Relaxed structures: Pb7S5SeTe

One point defect at a time was put into Pb7S5SeTe: S vacancy (site 2 of 5); S vacancy (site 3 of 5); Pb vacancy (site 2 of 7). The perfect cell has 28 atoms. Its lattice was held, and the atoms relaxed.

Pb7S5SeTe (Imm2), relaxed in PBEsol (our DFT code):
{"group": "Imm2", "cell": {"a": 4.244, "b": 6.036, "c": 29.737}, "sites": [["Pb", "2a", 0, 0, 0.0028], ["Pb", "2a", 0, 0, 0.1427], ["Pb", "2a", 0, 0, 0.285], ["Pb", "2a", 0, 0, 0.4271], ["Pb", "2a", 0, 0, 0.5652], ["Pb", "2a", 0, 0, 0.7092], ["Pb", "2a", 0, 0, 0.8666], ["S", "2b", 0, 0.5, 0.4337], ["S", "2b", 0, 0.5, 0.5719], ["S", "2b", 0, 0.5, 0.7137], ["S", "2b", 0, 0.5, 0.8581], ["S", "2b", 0, 0.5, 0.9976], ["Se", "2b", 0, 0.5, 0.1382], ["Te", "2b", 0, 0.5, 0.288]]}

Pb7S5SeTe (Imm2), relaxed in LDA (VASP):
{"group": "Imm2", "cell": {"a": 4.212, "b": 5.982, "c": 29.475}, "sites": [["Pb", "2a", 0, 0, 0.003], ["Pb", "2a", 0, 0, 0.1429], ["Pb", "2a", 0, 0, 0.2853], ["Pb", "2a", 0, 0, 0.4273], ["Pb", "2a", 0, 0, 0.5652], ["Pb", "2a", 0, 0, 0.709], ["Pb", "2a", 0, 0, 0.8668], ["S", "2b", 0, 0.5, 0.4339], ["S", "2b", 0, 0.5, 0.572], ["S", "2b", 0, 0.5, 0.7137], ["S", "2b", 0, 0.5, 0.8578], ["S", "2b", 0, 0.5, 0.9973], ["Se", "2b", 0, 0.5, 0.1378], ["Te", "2b", 0, 0.5, 0.2879]]}

A neutral S vacancy (site 2 of 5) in Pb7S5SeTe (Imm2), 28-atom cell, relaxed in r2SCAN (our DFT code):
27
Lattice="4.2937 6.1118 0 4.2937 -6.1118 0 2.1468 3.0559 -15.136" pbc="T T T"
Pb 4.302 -0.004 -13.197
Pb 8.579 0.004 -13.197
S 4.294 3.056 -13.043
S 8.587 3.056 -12.951
Pb 6.428 -3.048 -10.932
Se 6.44 0 -10.884
Pb 6.453 3.048 -10.932
Se 6.44 6.112 -10.875
Pb 4.275 0.006 -8.783
Pb 4.313 6.106 -8.783
S 8.587 3.056 -8.655
S 4.294 3.056 -8.64
Pb 2.149 3.05 -6.629
Pb 6.438 3.062 -6.629
Te 2.147 0 -6.275
Te 6.44 0 -6.325
S 4.294 -3.056 -4.198
S 4.294 3.056 -4.2
Pb 4.368 -0.003 -3.97
Pb 8.513 0.003 -3.97
Pb 6.443 -3.029 -2.27
Pb 6.438 3.029 -2.27
S 2.147 0 -1.965
S 4.294 -3.056 -0.004
Pb 4.297 0.008 -0.022
S 4.294 3.056 -0.007
Pb 4.29 6.104 -0.022

A neutral S vacancy (site 2 of 5) in Pb7S5SeTe (Imm2), 28-atom cell, relaxed in PBEsol (our DFT code):
27
Lattice="4.2441 6.0364 0 4.2441 -6.0364 0 2.122 3.0182 -14.8685" pbc="T T T"
Pb 6.393 3.023 -14.85
Pb 10.584 3.013 -14.85
Pb 4.252 -0.003 -12.945
Pb 8.48 0.003 -12.945
S 4.244 3.018 -12.834
S 8.488 3.018 -12.771
Pb 6.369 -3.011 -10.654
Se 6.366 0 -10.735
Pb 6.363 3.011 -10.654
Se 6.366 6.036 -10.743
Pb 4.22 0 -8.614
Pb 4.268 6.037 -8.614
S 4.244 3.018 -8.531
S 8.488 3.018 -8.52
Pb 6.362 -3.023 -6.408
Pb 6.37 3.023 -6.408
Te 6.366 0 -6.265
Te 2.122 0 -6.168
S 4.244 -3.018 -4.208
S 4.244 3.018 -4.2
Pb 4.333 0.001 -3.875
Pb 8.399 -0.001 -3.875
Pb 2.125 3.017 -2.193
Pb 6.363 3.019 -2.193
S 2.122 0 -1.988
S 4.244 -3.018 -0.075
S 4.244 3.018 -0.076

A neutral S vacancy (site 3 of 5) in Pb7S5SeTe (Imm2), 28-atom cell, relaxed in r2SCAN (our DFT code):
27
Lattice="4.2937 6.1118 0 4.2937 -6.1118 0 2.1468 3.0559 -15.136" pbc="T T T"
Pb 6.408 -2.947 -15.005
Pb 6.389 3.141 -14.986
Pb 8.55 0.122 -13.174
Pb 4.273 0.118 -13.116
S 8.477 2.887 -12.951
S 4.281 2.869 -12.945
Se 6.363 -0.08 -10.976
Se 6.402 6.019 -11.024
Pb 2.144 2.952 -10.767
Pb 6.492 2.951 -10.771
Pb 4.235 -0.059 -8.757
Pb 8.564 0.008 -8.762
S 4.205 2.799 -8.752
S 8.624 2.801 -8.697
Pb 2.439 2.822 -6.638
Te 6.355 -0.211 -6.404
Te 2.032 -0.243 -6.344
Pb 6.803 2.784 -6.024
S 4.403 2.724 -4.413
Pb 4.201 0.064 -3.965
Pb 8.448 0.337 -3.947
Pb 6.442 3.117 -2.295
Pb 6.422 -2.892 -2.142
S 2.053 0.472 -1.984
S 6.396 0.421 -1.923
S 4.297 -2.694 -0.216
S 4.167 3.451 -0.211

A neutral S vacancy (site 3 of 5) in Pb7S5SeTe (Imm2), 28-atom cell, relaxed in PBEsol (our DFT code):
27
Lattice="4.2441 6.0364 0 4.2441 -6.0364 0 2.122 3.0182 -14.8685" pbc="T T T"
Pb 6.33 -2.938 -14.752
Pb 6.318 3.081 -14.756
Pb 4.213 0.076 -12.918
Pb 8.447 0.085 -12.929
S 8.405 3.006 -12.759
S 4.206 2.99 -12.712
Se 6.293 -0.02 -10.767
Se 6.319 6.008 -10.788
Pb 2.128 2.985 -10.591
Pb 6.391 2.982 -10.576
Pb 4.184 -0.033 -8.618
Pb 8.45 -0.006 -8.627
S 4.191 2.902 -8.593
S 8.481 2.885 -8.468
Pb 2.371 2.841 -6.494
Te 2.003 -0.199 -6.255
Te 6.272 -0.146 -6.291
Pb 6.785 2.82 -5.989
S 4.318 2.763 -4.268
Pb 4.175 0.034 -3.914
Pb 8.385 0.253 -3.918
Pb 6.363 3.029 -2.209
Pb 6.365 -2.969 -2.147
S 2.036 0.282 -1.974
S 6.31 0.256 -1.926
S 4.161 3.208 -0.16
S 4.233 -2.854 -0.129

A neutral Pb vacancy (site 2 of 7) in Pb7S5SeTe (Imm2), 28-atom cell, relaxed in r2SCAN (our DFT code):
27
Lattice="4.2937 6.1118 0 4.2937 -6.1118 0 2.1468 3.0559 -15.136" pbc="T T T"
Pb 2.147 3.056 -15.061
Pb 6.44 3.056 -15.068
Pb 4.294 0 -13.288
Pb 4.294 6.112 -13.201
S 4.283 3.025 -13.1
S 8.598 3.086 -13.1
Se 6.386 -0.002 -10.949
Se 6.495 6.113 -10.949
Pb 2.147 3.056 -10.765
Pb 6.44 3.056 -10.747
Pb 4.294 0 -8.862
Pb 4.294 6.112 -8.882
S 4.304 3.061 -8.817
S 8.577 3.051 -8.817
Te 2.13 -0.021 -6.467
Te 6.458 0.021 -6.467
Pb 2.147 3.056 -6.281
Pb 6.44 3.056 -6.098
S 4.374 -3.056 -4.384
S 4.213 3.056 -4.384
Pb 4.294 0 -3.908
Pb 4.294 6.112 -3.904
S 6.431 -0.11 -2.067
S 2.156 0.11 -2.067
Pb 2.147 3.056 -2.04
S 4.39 -3.055 -0.009
S 4.197 3.055 -0.009

A neutral Pb vacancy (site 2 of 7) in Pb7S5SeTe (Imm2), 28-atom cell, relaxed in PBEsol (our DFT code):
27
Lattice="4.2441 6.0364 0 4.2441 -6.0364 0 2.122 3.0182 -14.8685" pbc="T T T"
Pb 2.122 3.018 -14.809
Pb 6.366 3.018 -14.812
Pb 4.244 0 -13.06
Pb 4.244 6.036 -12.973
S 4.228 2.992 -12.8
S 8.504 3.044 -12.8
Se 6.317 -0.003 -10.766
Se 6.415 6.04 -10.766
Pb 2.122 3.018 -10.596
Pb 6.366 3.018 -10.585
Pb 4.244 0 -8.687
Pb 4.244 6.036 -8.721
S 4.273 3.022 -8.585
S 8.459 3.014 -8.585
Te 2.103 -0.014 -6.333
Te 6.386 0.014 -6.333
Pb 2.122 3.018 -6.231
Pb 6.366 3.018 -6.094
S 4.33 -3.018 -4.316
S 4.158 3.018 -4.316
Pb 4.244 0 -3.857
Pb 4.244 6.036 -3.845
Pb 2.122 3.018 -2.067
S 6.355 -0.1 -1.991
S 2.134 0.1 -1.991
S 4.321 -3.017 -0.035
S 4.167 3.017 -0.035

A neutral Pb vacancy (site 2 of 7) in Pb7S5SeTe (Imm2), 28-atom cell, relaxed in LDA (VASP):
27
Lattice="4.2118 5.9815 0 4.2118 -5.9815 0 2.1059 2.9908 -14.7373" pbc="T T T"
Pb 2.106 2.991 -14.688
Pb 6.318 2.991 -14.688
Pb 4.212 0 -12.949
Pb 4.212 5.982 -12.855
S 4.195 2.969 -12.661
S 8.44 3.012 -12.661
Se 6.269 -0.004 -10.675
Se 6.367 5.985 -10.675
Pb 2.106 2.991 -10.519
Pb 6.318 2.991 -10.511
Pb 4.212 0 -8.602
Pb 4.212 5.982 -8.644
S 4.247 2.995 -8.477
S 8.388 2.986 -8.477
Te 2.084 -0.011 -6.267
Te 6.34 0.011 -6.267
Pb 2.106 2.991 -6.204
Pb 6.318 2.991 -6.09
S 4.297 -2.99 -4.273
S 4.127 2.99 -4.273
Pb 4.212 0 -3.827
Pb 4.212 5.982 -3.811
Pb 2.106 2.991 -2.078
S 6.305 -0.091 -1.953
S 2.118 0.091 -1.953
S 4.279 -2.988 -0.046
S 4.144 2.988 -0.046
